Relaxed structures: W4Ni11Pt

A second Pt atom was put on Ni sites at different distances from the first, in Pt-doped WNi3. All runs used one cell of 16 atoms, in which the atoms and the lattice relaxed.

W4Ni11Pt (I-42m), relaxed in r2SCAN:
{"group": "I-42m", "cell": {"a": 6.481, "c": 9.247}, "sites": [["Ni", "2b", 0, 0, 0.5], ["Ni", "4e", 0, 0, 0.2567], ["Ni", "16j", 0.1198, 0.3705, 0.3752], ["Pt", "2a", 0, 0, 0], ["W", "8i", 0.2467, 0.2467, 0.6286]]}

W4Ni11Pt (I-42m), relaxed in PBEsol:
{"group": "I-42m", "cell": {"a": 6.464, "c": 9.223}, "sites": [["Ni", "2b", 0, 0, 0.5], ["Ni", "4e", 0, 0, 0.2566], ["Ni", "16j", 0.1204, 0.3711, 0.3754], ["Pt", "2a", 0, 0, 0], ["W", "8i", 0.2468, 0.2468, 0.6287]]}

W2Ni5Pt (Fmmm), close pair, relaxed in r2SCAN:
{"group": "Fmmm", "cell": {"a": 9.188, "b": 9.257, "c": 9.441}, "sites": [["Ni", "8i", 0, 0, 0.1182], ["Ni", "16k", 0.25, 0.1258, 0.25], ["Ni", "16o", 0.1255, 0.2406, 0], ["Pt", "8i", 0, 0, 0.368], ["W", "8c", 0, 0.25, 0.25], ["W", "8g", 0.2446, 0, 0]]}

W2Ni5Pt (Fmmm), close pair, relaxed in PBEsol:
{"group": "Fmmm", "cell": {"a": 9.165, "b": 9.227, "c": 9.412}, "sites": [["Ni", "8i", 0, 0, 0.1182], ["Ni", "16k", 0.25, 0.1257, 0.25], ["Ni", "16o", 0.1255, 0.2419, 0], ["Pt", "8i", 0, 0, 0.368], ["W", "8c", 0, 0.25, 0.25], ["W", "8g", 0.2447, 0, 0]]}

W2Ni5Pt (C2), middle pair, relaxed in r2SCAN:
{"group": "C2", "cell": {"a": 10.941, "b": 7.104, "c": 6.072, "beta": 123.18}, "sites": [["Ni", "2a", 0, 0.8372, 0], ["Ni", "2b", 0, 0.3207, 0.5], ["Ni", "4c", 0.1146, 0.7992, 0.4775], ["Ni", "4c", 0.1242, 0.001, 0.7871], ["Ni", "4c", 0.1295, 0.2882, 0.9762], ["Ni", "4c", 0.2489, 0.8313, 0.2511], ["Pt", "4c", 0.128, 0.5042, 0.2826], ["W", "4c", 0.1204, 0.1228, 0.3212], ["W", "4c", 0.1304, 0.6243, 0.8362]]}

W2Ni5Pt (C2), middle pair, relaxed in PBEsol:
{"group": "C2", "cell": {"a": 10.895, "b": 7.078, "c": 6.061, "beta": 123.07}, "sites": [["Ni", "2a", 0, 0.8374, 0], ["Ni", "2b", 0, 0.3235, 0.5], ["Ni", "4c", 0.1142, 0.7989, 0.4763], ["Ni", "4c", 0.1246, 0.0002, 0.7874], ["Ni", "4c", 0.1286, 0.2881, 0.9742], ["Ni", "4c", 0.249, 0.8316, 0.2519], ["Pt", "4c", 0.1282, 0.5039, 0.2817], ["W", "4c", 0.1208, 0.1229, 0.3217], ["W", "4c", 0.1305, 0.6239, 0.8362]]}

W2Ni5Pt (P-4m2), far pair, relaxed in r2SCAN:
{"group": "P-4m2", "cell": {"a": 4.606, "c": 4.716}, "sites": [["Ni", "1b", 0.5, 0.5, 0], ["Ni", "4j", 0, 0.2487, 0.7524], ["Pt", "1c", 0.5, 0.5, 0.5], ["W", "2g", 0, 0.5, 0.2358]]}

W2Ni5Pt (P-4m2), far pair, relaxed in PBEsol:
{"group": "P-4m2", "cell": {"a": 4.593, "c": 4.701}, "sites": [["Ni", "1b", 0.5, 0.5, 0], ["Ni", "4j", 0, 0.2488, 0.751], ["Pt", "1c", 0.5, 0.5, 0.5], ["W", "2g", 0, 0.5, 0.2358]]}
